Relaxed structures: Sn4S5

In Sn4S5, every S atom was replaced by O, Se or Te. Each began in the structure of Sn4S5, and the atoms and the lattice relaxed within its symmetry.

Sn4S5 (I4/m), relaxed in PBEsol+D3(BJ) (VASP):
{"group": "I4/m", "cell": {"a": 8.668, "c": 5.489}, "sites": [["S", "2a", 0, 0, 0], ["S", "8h", 0.0986, 0.3045, 0.5], ["Sn", "8h", 0.0949, 0.2935, 0]]}

Sn4S5 (I4/m), relaxed in mBEEF (VASP):
{"group": "I4/m", "cell": {"a": 8.922, "c": 5.592}, "sites": [["S", "2a", 0, 0, 0], ["S", "8h", 0.0992, 0.3139, 0.5], ["Sn", "8h", 0.0899, 0.2925, 0]]}

Sn4O5 (I4/m), unstable to distortion according to a learned potential, relaxed in PBEsol (our DFT code):
{"group": "I4/m", "cell": {"a": 7.937, "c": 4.539}, "sites": [["O", "2a", 0, 0, 0], ["O", "8h", 0.0642, 0.3428, 0.5], ["Sn", "8h", 0.0785, 0.2877, 0]]}

Sn4O5 (I4/m), unstable to distortion according to a learned potential, relaxed in r2SCAN (our DFT code):
{"group": "I4/m", "cell": {"a": 8.033, "c": 4.477}, "sites": [["O", "2a", 0, 0, 0], ["O", "8h", 0.0577, 0.6538, 0.5], ["Sn", "8h", 0.0733, 0.7125, 0]]}

Sn4O5 (I4/m), unstable to distortion according to a learned potential, relaxed in HSE06 (our DFT code):
{"group": "I4/m", "cell": {"a": 8.001, "c": 4.477}, "sites": [["O", "2a", 0, 0, 0], ["O", "8h", 0.0578, 0.6534, 0.5], ["Sn", "8h", 0.0739, 0.7119, 0]]}

Sn4Se5 (I4/m), relaxed in PBEsol (our DFT code):
{"group": "I4/m", "cell": {"a": 9.097, "c": 5.808}, "sites": [["Se", "2a", 0, 0, 0], ["Se", "8h", 0.0984, 0.6978, 0.5], ["Sn", "8h", 0.0916, 0.7037, 0]]}

Sn4Se5 (I4/m), relaxed in HSE06 (our DFT code):
{"group": "I4/m", "cell": {"a": 9.192, "c": 5.846}, "sites": [["Se", "2a", 0, 0, 0], ["Se", "8h", 0.0983, 0.6929, 0.5], ["Sn", "8h", 0.0907, 0.7044, 0]]}

Sn4Te5 (I4/m), relaxed in PBEsol+D3(BJ) (VASP):
{"group": "I4/m", "cell": {"a": 9.404, "c": 6.073}, "sites": [["Sn", "8h", 0.0824, 0.3045, 0], ["Te", "2a", 0, 0, 0], ["Te", "8h", 0.099, 0.279, 0.5]]}

Sn4Te5 (I4/m), relaxed in mBEEF (VASP):
{"group": "I4/m", "cell": {"a": 9.745, "c": 6.193}, "sites": [["Sn", "8h", 0.0907, 0.2982, 0], ["Te", "2a", 0, 0, 0], ["Te", "8h", 0.1, 0.3009, 0.5]]}

Sn4Te5 (I4/m), relaxed in r2SCAN (our DFT code):
{"group": "I4/m", "cell": {"a": 9.772, "c": 6.222}, "sites": [["Sn", "8h", 0.0865, 0.2994, 0], ["Te", "2a", 0, 0, 0], ["Te", "8h", 0.1, 0.2968, 0.5]]}

Sn4Te5 (I4/m), relaxed in HSE06 (our DFT code):
{"group": "I4/m", "cell": {"a": 9.734, "c": 6.198}, "sites": [["Sn", "8h", 0.0859, 0.2998, 0], ["Te", "2a", 0, 0, 0], ["Te", "8h", 0.0999, 0.2967, 0.5]]}

Sn4Se5 (I4/m), held on the lattice of Sn4S5, relaxed in PBEsol (our DFT code):
{"group": "I4/m", "cell": {"a": 8.794, "c": 5.55}, "sites": [["Se", "2a", 0, 0, 0], ["Se", "8h", 0.0971, 0.7131, 0.5], ["Sn", "8h", 0.0876, 0.7011, 0]]}

Sn4Se5 (I4/m), held on the lattice of Sn4S5, relaxed in r2SCAN (our DFT code):
{"group": "I4/m", "cell": {"a": 8.886, "c": 5.586}, "sites": [["Se", "2a", 0, 0, 0], ["Se", "8h", 0.098, 0.7073, 0.5], ["Sn", "8h", 0.0896, 0.7034, 0]]}

Sn4Se5 (I4/m), held on the lattice of Sn4S5, relaxed in HSE06 (our DFT code):
{"group": "I4/m", "cell": {"a": 8.878, "c": 5.579}, "sites": [["Se", "2a", 0, 0, 0], ["Se", "8h", 0.098, 0.7067, 0.5], ["Sn", "8h", 0.089, 0.7031, 0]]}
